Crystal record: TiZr3Nb2N6 (P-6m2)

TiZr3Nb2N6 was built from HfZr3Nb2N6 (P-6m2; itself made from NbN by substitution) by replacing Hf by Ti.

We optimised the atoms and lattice with plane-wave r2SCAN, keeping the symmetry. For comparison we relaxed it with the hybrid HSE06 and PBEsol.

Computing times, on virtual CPUs of a shared AMD EPYC server
Method | k-points | One run
r2SCAN | 12×12×2 | 59 s on 1 CPU
PBEsol | 12×12×2 | 41 s on 1 CPU
r2SCAN+SOC | 12×12×2 | 1.8 min on 2 CPUs
HSE06 | 11×11×2 | 58 s on 4 CPUs
One run is the wall time to compute the 12-atom cell from scratch, at fixed geometry with those k-points, plus any analysis of its bands, orbitals and charges, which differs between methods.

The resistivity is only the part that phonons cause in a perfect, ordered crystal, by the Boltzmann equation with harmonic phonons and no thermal expansion. In tests, half of 74 compounds measured 1.1 to 2 times r2SCAN's value, or 1.2 to 2.1 times PBEsol's, in part from their defects. A quarter measured more, carbides often several times as much, and a few about a third less than was computed. The mean over directions is the inverse of the mean conductivity, and is near a polycrystal's value. HSE06 tends to make a metal's bands too wide and its moments too large, so a GGA is often nearer to measurement.

{"space_group": "P-6m2 (No. 187)", "abc_angstrom": [3.064, 3.064, 16.423], "angles": [90, 90, 120], "sites": [["N", "2i", 0.6667, 0.3333, 0.0765], ["N", "2i", 0.6667, 0.3333, 0.4117], ["N", "2i", 0.6667, 0.3333, 0.2496], ["Zr", "2h", 0.3333, 0.6667, 0.1605], ["Zr", "1d", 0.3333, 0.6667, 0.5], ["Nb", "2g", 0, 0, 0.3307], ["Ti", "1a", 0, 0, 0]]}

Method | Formation energy (eV/atom) | Volume per atom (Å³) | Resistivity from phonons at 300 K (mean over directions), in μΩ cm | Bulk modulus (GPa)
r2SCAN | −1.649 | 11.13 | 55.4 | n/a
HSE06 | −1.567 | 10.93 | n/a | n/a
PBEsol | −1.653 | 10.89 | 40.5 | 290

It has no band gap in r2SCAN. It has none in HSE06 either.

At 0 K, r2SCAN finds no imaginary vibration in a supercell of 600 atoms.